Computed properties of In2PF (P4/nmm)

This crystal was built from In2AsF (Pmn21; itself made from InS by substitution) by replacing As by P.

GPAW relaxed the cell in PBEsol, with GPAW's PBE PAW data sets, plane waves to 600 eV, Gaussian smearing of 0.1 eV. A copy was also relaxed with the machine-learned potential SevenNet-l3i5.

Computing times, on virtual CPUs of a shared server
Method | k-points | One run
PBEsol (GPAW) | 10×3×10 | 2.7 min on 6 CPUs
SevenNet-l3i5 | n/a | under 1 s on 1 CPU
One run is the wall time to compute the 8-atom cell from scratch, at fixed geometry with those k-points, plus any analysis of its bands, orbitals and charges, which differs between methods.

A machine-learned potential finds that this structure, once disturbed, distorts and gains at least 5 meV per atom. The density of states is a broadened average over interpolated bands, and can be 20% or more from the value at the Fermi level itself. The formation energy's elemental references include orthorhombic P.

Method | Formation energy (eV/atom) | Volume per atom (Å³) | Bulk modulus (GPa) | Density of states at E_F (states/eV per atom)
PBEsol | −0.763 | 20.74 | n/a | 0.21
SevenNet-l3i5 | −0.862 | 22.03 | 49 | n/a

It has no band gap in PBEsol, and the states at the Fermi level are mainly P p and In s.

At 0 K, SevenNet-l3i5 finds it unstable, with imaginary vibration in a supercell of 32 atoms (down to 31i cm⁻¹).

The crystal is tetragonal (P4/nmm). Its primitive cell in JSON:
{"lattice_angstrom": [[3.8142, 0.0, 0.0], [0.0, 11.4058, 0.0], [0.0, 0.0, 3.8142]], "species": ["F", "F", "P", "P", "In", "In", "In", "In"], "fractional": [[0.0, 0.0, 0.375], [0.5, 0.0, 0.875], [0.0, 0.3682, 0.875], [0.5, 0.6318, 0.375], [0.0, 0.8721, 0.875], [0.0, 0.6014, 0.875], [0.5, 0.1279, 0.375], [0.5, 0.3986, 0.375]]}